Relaxed structures: Fe4CoGa5

Biaxial strain was applied to Fe4CoGa5 in the (001) plane. Positive strain is tensile. The atoms and the rest of the lattice relaxed, so that the only stress is the imposed one.

Fe4CoGa5 (P4/mmm), -2% biaxial strain in the (001) plane, spin-polarized, relaxed in PBEsol (VASP):
{"group": "P4/mmm", "cell": {"a": 2.794, "c": 14.611}, "sites": [["Co", "1a", 0, 0, 0], ["Fe", "2g", 0, 0, 0.1993], ["Fe", "2g", 0, 0, 0.3997], ["Ga", "1d", 0.5, 0.5, 0.5], ["Ga", "2h", 0.5, 0.5, 0.0996], ["Ga", "2h", 0.5, 0.5, 0.2992]]}

Fe4CoGa5 (P4/mmm), -1% biaxial strain in the (001) plane, spin-polarized, relaxed in PBEsol (VASP):
{"group": "P4/mmm", "cell": {"a": 2.823, "c": 14.427}, "sites": [["Co", "1a", 0, 0, 0], ["Fe", "2g", 0, 0, 0.1996], ["Fe", "2g", 0, 0, 0.3999], ["Ga", "1d", 0.5, 0.5, 0.5], ["Ga", "2h", 0.5, 0.5, 0.0998], ["Ga", "2h", 0.5, 0.5, 0.2994]]}

Fe4CoGa5 (P4/mmm), +1% biaxial strain in the (001) plane, spin-polarized, relaxed in PBEsol (VASP):
{"group": "P4/mmm", "cell": {"a": 2.88, "c": 14.089}, "sites": [["Co", "1a", 0, 0, 0], ["Fe", "2g", 0, 0, 0.2001], ["Fe", "2g", 0, 0, 0.4], ["Ga", "1d", 0.5, 0.5, 0.5], ["Ga", "2h", 0.5, 0.5, 0.1002], ["Ga", "2h", 0.5, 0.5, 0.2995]]}

Fe4CoGa5 (P4/mmm), +2% biaxial strain in the (001) plane, spin-polarized, relaxed in PBEsol (VASP):
{"group": "P4/mmm", "cell": {"a": 2.908, "c": 13.934}, "sites": [["Co", "1a", 0, 0, 0], ["Fe", "2g", 0, 0, 0.2005], ["Fe", "2g", 0, 0, 0.4002], ["Ga", "1d", 0.5, 0.5, 0.5], ["Ga", "2h", 0.5, 0.5, 0.1003], ["Ga", "2h", 0.5, 0.5, 0.2996]]}

Fe4CoGa5 (P4/mmm), +2% biaxial strain in the (001) plane, other dimensions held, spin-polarized, relaxed in PBEsol (VASP):
{"group": "P4/mmm", "cell": {"a": 2.908, "c": 14.25}, "sites": [["Co", "1a", 0, 0, 0], ["Fe", "2g", 0, 0, 0.2002], ["Fe", "2g", 0, 0, 0.4], ["Ga", "1d", 0.5, 0.5, 0.5], ["Ga", "2h", 0.5, 0.5, 0.1001], ["Ga", "2h", 0.5, 0.5, 0.2994]]}
